Computed properties of MgY2Zn2Cd2 (P-1)

MgY2Zn2Cd2 was built from MgY2Zn4 (C2/m) by replacing 50% of the Zn by Cd in an ordered pattern, then rearranging the Zn and Cd atoms into a pattern of space group P-1.

Method
r2SCAN: meta-GGA DFT (our DFT code), gave the structure
HSE06: hybrid DFT (our DFT code), at the r2SCAN geometry
PBEsol: plane-wave DFT (our DFT code), relaxed for itself

Computing times, on virtual CPUs of a shared AMD EPYC server
Method | k-points | One run
r2SCAN (our DFT code) | 6×5×5 | 2.1 min on 2 CPUs
r2SCAN (VASP) | 6×5×5 | not given
PBEsol (our DFT code) | 6×5×5 | 3.3 min on 2 CPUs
r2SCAN+SOC (our DFT code) | 6×5×5 | 2 min on 8 CPUs
HSE06 (our DFT code) | 6×5×5 | 2.3 min on 12 CPUs
HSE03 (our DFT code) | 6×5×5 | 2.2 min on 12 CPUs
One run is the wall time to compute the 14-atom cell from scratch, at fixed geometry with those k-points, plus any analysis of its bands, orbitals and charges, which differs between methods.

HSE06 tends to make a metal's bands too wide and its moments too large, so a GGA is often nearer to measurement. The density of states is a broadened average over interpolated bands, and can be 20% or more from the value at the Fermi level itself.

Properties
Method | Formation energy (eV/atom) | Volume per atom (Å³) | Density of states within 0.4 eV of E_F (states/eV per atom)
r2SCAN | −0.323 | 22.11 | 0.56
HSE06 | n/a | n/a | 0.48
PBEsol | −0.300 | 21.45 | 0.61

It has no band gap in r2SCAN. It has none in HSE06 or HSE03 either.

Stability
At 0 K, the machine-learned potential PET-OMat-S finds no imaginary vibration in a supercell of 28 atoms. In r2SCAN another ordering, of space group P-1, lies 18 meV/atom lower.

Structure
The crystal is triclinic (P-1). Its primitive cell in POSCAR format:
MgY2Zn2Cd2
1.0
-5.2924 -2.3037 0.0137
-3.2692 2.3464 -6.2928
2.0535 -4.6314 -6.2831
Mg Zn Cd Y
2 4 4 4
Direct
0 0 0
0.5 0.5 0.5
0.0447 0.7173 0.8544
0.9553 0.2827 0.1456
0.8533 0.4463 0.7992
0.1467 0.5537 0.2008
0.5823 0.2363 0.3222
0.4177 0.7637 0.6778
0.3543 0.9505 0.2901
0.6457 0.0495 0.7099
0.6074 0.6916 0.066
0.0866 0.2247 0.5421
0.3926 0.3084 0.934
0.9134 0.7753 0.4579